Relaxed structures: Al4CO4

Biaxial strain was applied to Al4CO4 in the (001) plane. Positive strain is tensile. The atoms and the rest of the lattice relaxed, so that the only stress is the imposed one.

Al4CO4 (Cmc21), relaxed in LAK (VASP):
{"group": "Cmc2_1", "cell": {"a": 5.744, "b": 8.564, "c": 9.119}, "sites": [["Al", "4a", 0, 0.0621, 0.0008], ["Al", "4a", 0, 0.399, 0.0813], ["Al", "8b", 0.229, 0.3357, 0.7911], ["C", "4a", 0, 0.1957, 0.1754], ["O", "4a", 0, 0.1957, 0.8461], ["O", "4a", 0, 0.4418, 0.7017], ["O", "8b", 0.2449, 0.065, 0.4667]]}

Al4CO4 (Cmc21), -1% biaxial strain in the (001) plane, relaxed in HSE06 (VASP):
{"group": "Cmc2_1", "cell": {"a": 5.676, "b": 8.466, "c": 9.173}, "sites": [["Al", "4a", 0, 0.0624, 0.0011], ["Al", "4a", 0, 0.398, 0.0806], ["Al", "8b", 0.2294, 0.3367, 0.7915], ["C", "4a", 0, 0.1943, 0.1749], ["O", "4a", 0, 0.1952, 0.8463], ["O", "4a", 0, 0.4433, 0.7021], ["O", "8b", 0.245, 0.0657, 0.4664]]}

Al4CO4 (Cmc21), -1% biaxial strain in the (001) plane, relaxed in PBEsol (VASP):
{"group": "Cmc2_1", "cell": {"a": 5.705, "b": 8.466, "c": 9.203}, "sites": [["Al", "4a", 0, 0.0616, 0.9984], ["Al", "4a", 0, 0.3975, 0.9196], ["Al", "8b", 0.2296, 0.336, 0.2086], ["C", "4a", 0, 0.1938, 0.825], ["O", "4a", 0, 0.1939, 0.154], ["O", "4a", 0, 0.4428, 0.2983], ["O", "8b", 0.245, 0.0665, 0.5334]]}

Al4CO4 (Cmc21), -1% biaxial strain in the (001) plane, relaxed in r2SCAN (VASP):
{"group": "Cmc2_1", "cell": {"a": 5.678, "b": 8.448, "c": 9.169}, "sites": [["Al", "4a", 0, 0.0617, 0.0012], ["Al", "4a", 0, 0.398, 0.0809], ["Al", "8b", 0.2294, 0.336, 0.7915], ["C", "4a", 0, 0.1941, 0.1749], ["O", "4a", 0, 0.1938, 0.8458], ["O", "4a", 0, 0.4429, 0.7021], ["O", "8b", 0.2453, 0.0662, 0.4665]]}

Al4CO4 (Cmc21), -1% biaxial strain in the (001) plane, relaxed in LAK (VASP):
{"group": "Cmc2_1", "cell": {"a": 5.687, "b": 8.478, "c": 9.195}, "sites": [["Al", "4a", 0, 0.0621, 0.0012], ["Al", "4a", 0, 0.3985, 0.0812], ["Al", "8b", 0.2296, 0.3358, 0.7914], ["C", "4a", 0, 0.1946, 0.1748], ["O", "4a", 0, 0.1943, 0.8462], ["O", "4a", 0, 0.4427, 0.7022], ["O", "8b", 0.2454, 0.0658, 0.4662]]}

Al4CO4 (Cmc21), +1% biaxial strain in the (001) plane, relaxed in HSE06 (VASP):
{"group": "Cmc2_1", "cell": {"a": 5.791, "b": 8.637, "c": 9.018}, "sites": [["Al", "4a", 0, 0.0625, 0.0002], ["Al", "4a", 0, 0.399, 0.081], ["Al", "8b", 0.2282, 0.3365, 0.7909], ["C", "4a", 0, 0.1964, 0.1761], ["O", "4a", 0, 0.1979, 0.846], ["O", "4a", 0, 0.4415, 0.7012], ["O", "8b", 0.2442, 0.0639, 0.4673]]}

Al4CO4 (Cmc21), +1% biaxial strain in the (001) plane, relaxed in PBEsol (VASP):
{"group": "Cmc2_1", "cell": {"a": 5.82, "b": 8.637, "c": 9.041}, "sites": [["Al", "4a", 0, 0.0616, 0.0008], ["Al", "4a", 0, 0.3984, 0.0808], ["Al", "8b", 0.2284, 0.3359, 0.7908], ["C", "4a", 0, 0.1959, 0.1761], ["O", "4a", 0, 0.1967, 0.8456], ["O", "4a", 0, 0.4411, 0.7008], ["O", "8b", 0.2441, 0.0647, 0.4676]]}

Al4CO4 (Cmc21), +1% biaxial strain in the (001) plane, relaxed in LAK (VASP):
{"group": "Cmc2_1", "cell": {"a": 5.801, "b": 8.649, "c": 9.043}, "sites": [["Al", "4a", 0, 0.0621, 0.9996], ["Al", "4a", 0, 0.3995, 0.9184], ["Al", "8b", 0.2284, 0.3356, 0.2092], ["C", "4a", 0, 0.1967, 0.8241], ["O", "4a", 0, 0.1969, 0.1542], ["O", "4a", 0, 0.4408, 0.2987], ["O", "8b", 0.2445, 0.0642, 0.5329]]}

Al4CO4 (Cmc21), +2% biaxial strain in the (001) plane, relaxed in HSE06 (VASP):
{"group": "Cmc2_1", "cell": {"a": 5.848, "b": 8.723, "c": 8.941}, "sites": [["Al", "4a", 0, 0.0625, 0.0003], ["Al", "4a", 0, 0.3995, 0.9186], ["Al", "8b", 0.2276, 0.3364, 0.2094], ["C", "4a", 0, 0.1973, 0.8234], ["O", "4a", 0, 0.1991, 0.1544], ["O", "4a", 0, 0.4406, 0.2992], ["O", "8b", 0.2438, 0.0632, 0.5322]]}

Al4CO4 (Cmc21), +2% biaxial strain in the (001) plane, relaxed in PBEsol (VASP):
{"group": "Cmc2_1", "cell": {"a": 5.877, "b": 8.722, "c": 8.961}, "sites": [["Al", "4a", 0, 0.0617, 0.9998], ["Al", "4a", 0, 0.3989, 0.9189], ["Al", "8b", 0.2278, 0.3358, 0.2096], ["C", "4a", 0, 0.1969, 0.8233], ["O", "4a", 0, 0.1979, 0.1548], ["O", "4a", 0, 0.4402, 0.2995], ["O", "8b", 0.2437, 0.0638, 0.5319]]}

Al4CO4 (Cmc21), +2% biaxial strain in the (001) plane, relaxed in r2SCAN (VASP):
{"group": "Cmc2_1", "cell": {"a": 5.85, "b": 8.704, "c": 8.934}, "sites": [["Al", "4a", 0, 0.0617, 0.9999], ["Al", "4a", 0, 0.3996, 0.0817], ["Al", "8b", 0.2276, 0.3355, 0.7905], ["C", "4a", 0, 0.1972, 0.1767], ["O", "4a", 0, 0.1975, 0.8449], ["O", "4a", 0, 0.4401, 0.7008], ["O", "8b", 0.2441, 0.0638, 0.4679]]}

Al4CO4 (Cmc21), +2% biaxial strain in the (001) plane, relaxed in LAK (VASP):
{"group": "Cmc2_1", "cell": {"a": 5.859, "b": 8.735, "c": 8.966}, "sites": [["Al", "4a", 0, 0.0622, 0.0001], ["Al", "4a", 0, 0.4002, 0.918], ["Al", "8b", 0.2279, 0.3353, 0.2095], ["C", "4a", 0, 0.1978, 0.8235], ["O", "4a", 0, 0.1979, 0.1546], ["O", "4a", 0, 0.4399, 0.2991], ["O", "8b", 0.2442, 0.0634, 0.5324]]}

Al4CO4 (Cmc21), +2% biaxial strain in the (001) plane, other dimensions held, relaxed in HSE06 (VASP):
{"group": "Cmc2_1", "cell": {"a": 5.848, "b": 8.723, "c": 9.095}, "sites": [["Al", "4a", 0, 0.064, 0.0003], ["Al", "4a", 0, 0.3996, 0.9197], ["Al", "8b", 0.2278, 0.3384, 0.209], ["C", "4a", 0, 0.1967, 0.8236], ["O", "4a", 0, 0.2018, 0.1518], ["O", "4a", 0, 0.442, 0.299], ["O", "8b", 0.2443, 0.0618, 0.5334]]}

Al4CO4 (Cmc21), +2% biaxial strain in the (001) plane, other dimensions held, relaxed in PBEsol (VASP):
{"group": "Cmc2_1", "cell": {"a": 5.877, "b": 8.722, "c": 9.121}, "sites": [["Al", "4a", 0, 0.0633, 0.9998], ["Al", "4a", 0, 0.399, 0.9201], ["Al", "8b", 0.2281, 0.338, 0.2092], ["C", "4a", 0, 0.1963, 0.8235], ["O", "4a", 0, 0.201, 0.1519], ["O", "4a", 0, 0.4417, 0.2994], ["O", "8b", 0.2442, 0.0623, 0.5331]]}

Al4CO4 (Cmc21), +2% biaxial strain in the (001) plane, other dimensions held, relaxed in r2SCAN (VASP):
{"group": "Cmc2_1", "cell": {"a": 5.85, "b": 8.704, "c": 9.09}, "sites": [["Al", "4a", 0, 0.0633, 0.9998], ["Al", "4a", 0, 0.3997, 0.0806], ["Al", "8b", 0.2279, 0.3376, 0.7909], ["C", "4a", 0, 0.1966, 0.1764], ["O", "4a", 0, 0.2003, 0.8476], ["O", "4a", 0, 0.4415, 0.701], ["O", "8b", 0.2446, 0.0623, 0.4668]]}

Al4CO4 (Cmc21), +2% biaxial strain in the (001) plane, other dimensions held, relaxed in LAK (VASP):
{"group": "Cmc2_1", "cell": {"a": 5.859, "b": 8.735, "c": 9.119}, "sites": [["Al", "4a", 0, 0.0636, 0.0002], ["Al", "4a", 0, 0.4003, 0.9191], ["Al", "8b", 0.2281, 0.3373, 0.2091], ["C", "4a", 0, 0.1972, 0.8237], ["O", "4a", 0, 0.2006, 0.1521], ["O", "4a", 0, 0.4412, 0.2988], ["O", "8b", 0.2447, 0.0621, 0.5335]]}
